Relaxed structures: HgZnS2

In HgZnS2, one S atom in 18 (site 1 of 6) was replaced by P, Cl or As. All runs used one cell of 36 atoms, in which the atoms and the lattice relaxed.

HgZnS2 (P3m1), relaxed in r2SCAN+rVV10:
{"group": "P3m1", "cell": {"a": 3.946, "c": 19.822}, "sites": [["Hg", "1a", 0, 0, 0.999], ["Hg", "1b", "1/3", "2/3", 0.6666], ["Hg", "1c", "2/3", "1/3", 0.1801], ["S", "1a", 0, 0, 0.1248], ["S", "1a", 0, 0, 0.6114], ["S", "1b", "1/3", "2/3", 0.4591], ["S", "1b", "1/3", "2/3", 0.793], ["S", "1c", "2/3", "1/3", 0.3066], ["S", "1c", "2/3", "1/3", 0.9443], ["Zn", "1a", 0, 0, 0.495], ["Zn", "1b", "1/3", "2/3", 0.3422], ["Zn", "1c", "2/3", "1/3", 0.828]]}

P substituting for S (site 1 of 6) in HgZnS2 (P3m1), 1 in 18, relaxed in r2SCAN:
{"group": "P31m", "cell": {"a": 6.868, "c": 19.913}, "sites": [["Hg", "1a", 0, 0, 0.177], ["Hg", "2b", "1/3", "2/3", 0.1812], ["Hg", "3c", 0, 0.3363, 0.6661], ["Hg", "3c", 0, 0.6848, 0.9976], ["P", "1a", 0, 0, 0.9427], ["S", "1a", 0, 0, 0.3053], ["S", "2b", "1/3", "2/3", 0.3074], ["S", "2b", "1/3", "2/3", 0.9471], ["S", "3c", 0, 0.3332, 0.4591], ["S", "3c", 0, 0.3358, 0.7927], ["S", "3c", 0, 0.6623, 0.1249], ["S", "3c", 0, 0.6686, 0.6114], ["Zn", "1a", 0, 0, 0.8265], ["Zn", "2b", "1/3", "2/3", 0.8297], ["Zn", "3c", 0, 0.3315, 0.3423], ["Zn", "3c", 0, "2/3", 0.495]]}

P substituting for S (site 1 of 6) in HgZnS2 (P3m1), 1 in 18, relaxed in PBEsol:
{"group": "P31m", "cell": {"a": 6.824, "c": 19.726}, "sites": [["Hg", "1a", 0, 0, 0.823], ["Hg", "2b", "1/3", "2/3", 0.8194], ["Hg", "3c", 0, 0.317, 0.0025], ["Hg", "3c", 0, 0.6636, 0.3339], ["P", "1a", 0, 0, 0.0569], ["S", "1a", 0, 0, 0.6948], ["S", "2b", "1/3", "2/3", 0.0524], ["S", "2b", "1/3", "2/3", 0.6929], ["S", "3c", 0, 0.3312, 0.388], ["S", "3c", 0, 0.337, 0.875], ["S", "3c", 0, 0.6642, 0.2072], ["S", "3c", 0, 0.6668, 0.5406], ["Zn", "1a", 0, 0, 0.1737], ["Zn", "2b", "1/3", "2/3", 0.1705], ["Zn", "3c", 0, 0.3333, 0.505], ["Zn", "3c", 0, 0.6682, 0.6581]]}

P substituting for S (site 1 of 6) in HgZnS2 (P3m1), 1 in 18, relaxed in r2SCAN+rVV10:
{"group": "P31m", "cell": {"a": 6.826, "c": 19.854}, "sites": [["Hg", "1a", 0, 0, 0.8231], ["Hg", "2b", "1/3", "2/3", 0.8182], ["Hg", "3c", 0, 0.3151, 0.002], ["Hg", "3c", 0, 0.6633, 0.3335], ["P", "1a", 0, 0, 0.0578], ["S", "1a", 0, 0, 0.695], ["S", "2b", "1/3", "2/3", 0.053], ["S", "2b", "1/3", "2/3", 0.6924], ["S", "3c", 0, 0.3311, 0.3888], ["S", "3c", 0, 0.3383, 0.8753], ["S", "3c", 0, 0.6641, 0.2073], ["S", "3c", 0, 0.6669, 0.541], ["Zn", "1a", 0, 0, 0.1739], ["Zn", "2b", "1/3", "2/3", 0.1703], ["Zn", "3c", 0, 0.3334, 0.5051], ["Zn", "3c", 0, 0.6688, 0.6577]]}

Cl substituting for S (site 1 of 6) in HgZnS2 (P3m1), 1 in 18, relaxed in r2SCAN:
{"group": "P31m", "cell": {"a": 6.857, "c": 20.228}, "sites": [["Cl", "1a", 0, 0, 0.9366], ["Hg", "1a", 0, 0, 0.1847], ["Hg", "2b", "1/3", "2/3", 0.1837], ["Hg", "3c", 0, 0.3334, 0.6638], ["Hg", "3c", 0, 0.6219, 0.0057], ["S", "1a", 0, 0, 0.3099], ["S", "2b", "1/3", "2/3", 0.3094], ["S", "2b", "1/3", "2/3", 0.9388], ["S", "3c", 0, 0.3333, 0.7895], ["S", "3c", 0, 0.3334, 0.4601], ["S", "3c", 0, 0.6666, 0.6103], ["S", "3c", 0, 0.668, 0.1264], ["Zn", "1a", 0, 0, 0.8208], ["Zn", "2b", "1/3", "2/3", 0.8234], ["Zn", "3c", 0, 0.3341, 0.3447], ["Zn", "3c", 0, 0.6666, 0.4953]]}

Cl substituting for S (site 1 of 6) in HgZnS2 (P3m1), 1 in 18, relaxed in PBEsol:
{"group": "P31m", "cell": {"a": 6.819, "c": 20.004}, "sites": [["Cl", "1a", 0, 0, 0.0618], ["Hg", "1a", 0, 0, 0.8164], ["Hg", "2b", "1/3", "2/3", 0.817], ["Hg", "3c", 0, 0.3747, 0.9947], ["Hg", "3c", 0, 0.6668, 0.3362], ["S", "1a", 0, 0, 0.6909], ["S", "2b", "1/3", "2/3", 0.0602], ["S", "2b", "1/3", "2/3", 0.6912], ["S", "3c", 0, 0.3323, 0.8732], ["S", "3c", 0, 0.3335, 0.389], ["S", "3c", 0, 0.6667, 0.5398], ["S", "3c", 0, 0.6668, 0.2101], ["Zn", "1a", 0, 0, 0.179], ["Zn", "2b", "1/3", "2/3", 0.1766], ["Zn", "3c", 0, 0.3334, 0.5049], ["Zn", "3c", 0, 0.6661, 0.656]]}

Cl substituting for S (site 1 of 6) in HgZnS2 (P3m1), 1 in 18, relaxed in r2SCAN+rVV10:
{"group": "P31m", "cell": {"a": 6.811, "c": 20.175}, "sites": [["Cl", "1a", 0, 0, 0.0631], ["Hg", "1a", 0, 0, 0.8143], ["Hg", "2b", "1/3", "2/3", 0.8163], ["Hg", "3c", 0, 0.377, 0.9942], ["Hg", "3c", 0, 0.6668, 0.3358], ["S", "1a", 0, 0, 0.6897], ["S", "2b", "1/3", "2/3", 0.0615], ["S", "2b", "1/3", "2/3", 0.6908], ["S", "3c", 0, 0.3311, 0.8738], ["S", "3c", 0, 0.3335, 0.39], ["S", "3c", 0, 0.6666, 0.54], ["S", "3c", 0, 0.6668, 0.2105], ["Zn", "1a", 0, 0, 0.179], ["Zn", "2b", "1/3", "2/3", 0.1767], ["Zn", "3c", 0, 0.3333, 0.5048], ["Zn", "3c", 0, 0.6655, 0.6553]]}

As substituting for S (site 1 of 6) in HgZnS2 (P3m1), 1 in 18, relaxed in r2SCAN:
{"group": "P31m", "cell": {"a": 6.873, "c": 20.009}, "sites": [["As", "1a", 0, 0, 0.9417], ["Hg", "1a", 0, 0, 0.1766], ["Hg", "2b", "1/3", "2/3", 0.1834], ["Hg", "3c", 0, 0.3381, 0.6649], ["Hg", "3c", 0, 0.6756, 0.0005], ["S", "1a", 0, 0, 0.3052], ["S", "2b", "1/3", "2/3", 0.3087], ["S", "2b", "1/3", "2/3", 0.9458], ["S", "3c", 0, 0.333, 0.4591], ["S", "3c", 0, 0.3369, 0.791], ["S", "3c", 0, 0.6604, 0.1267], ["S", "3c", 0, 0.6697, 0.6106], ["Zn", "1a", 0, 0, 0.8215], ["Zn", "2b", "1/3", "2/3", 0.8289], ["Zn", "3c", 0, 0.3304, 0.3429], ["Zn", "3c", 0, 0.6666, 0.4948]]}

As substituting for S (site 1 of 6) in HgZnS2 (P3m1), 1 in 18, relaxed in PBEsol:
{"group": "P31m", "cell": {"a": 6.829, "c": 19.821}, "sites": [["As", "1a", 0, 0, 0.9419], ["Hg", "1a", 0, 0, 0.1768], ["Hg", "2b", "1/3", "2/3", 0.1827], ["Hg", "3c", 0, 0.3383, 0.6648], ["Hg", "3c", 0, 0.6737, 0.0004], ["S", "1a", 0, 0, 0.3051], ["S", "2b", "1/3", "2/3", 0.3083], ["S", "2b", "1/3", "2/3", 0.9464], ["S", "3c", 0, 0.3331, 0.4593], ["S", "3c", 0, 0.3371, 0.7911], ["S", "3c", 0, 0.6612, 0.1267], ["S", "3c", 0, 0.67, 0.6112], ["Zn", "1a", 0, 0, 0.8211], ["Zn", "2b", "1/3", "2/3", 0.8288], ["Zn", "3c", 0, 0.3308, 0.3425], ["Zn", "3c", 0, 0.6666, 0.4947]]}

As substituting for S (site 1 of 6) in HgZnS2 (P3m1), 1 in 18, relaxed in r2SCAN+rVV10:
{"group": "P31m", "cell": {"a": 6.83, "c": 19.952}, "sites": [["As", "1a", 0, 0, 0.9412], ["Hg", "1a", 0, 0, 0.1764], ["Hg", "2b", "1/3", "2/3", 0.1841], ["Hg", "3c", 0, 0.3387, 0.6653], ["Hg", "3c", 0, 0.6757, 0.0008], ["S", "1a", 0, 0, 0.3048], ["S", "2b", "1/3", "2/3", 0.3089], ["S", "2b", "1/3", "2/3", 0.9457], ["S", "3c", 0, 0.3329, 0.459], ["S", "3c", 0, 0.3371, 0.791], ["S", "3c", 0, 0.6597, 0.1265], ["S", "3c", 0, 0.6702, 0.6104], ["Zn", "1a", 0, 0, 0.8211], ["Zn", "2b", "1/3", "2/3", 0.8289], ["Zn", "3c", 0, 0.33, 0.3428], ["Zn", "3c", 0, 0.6665, 0.4947]]}
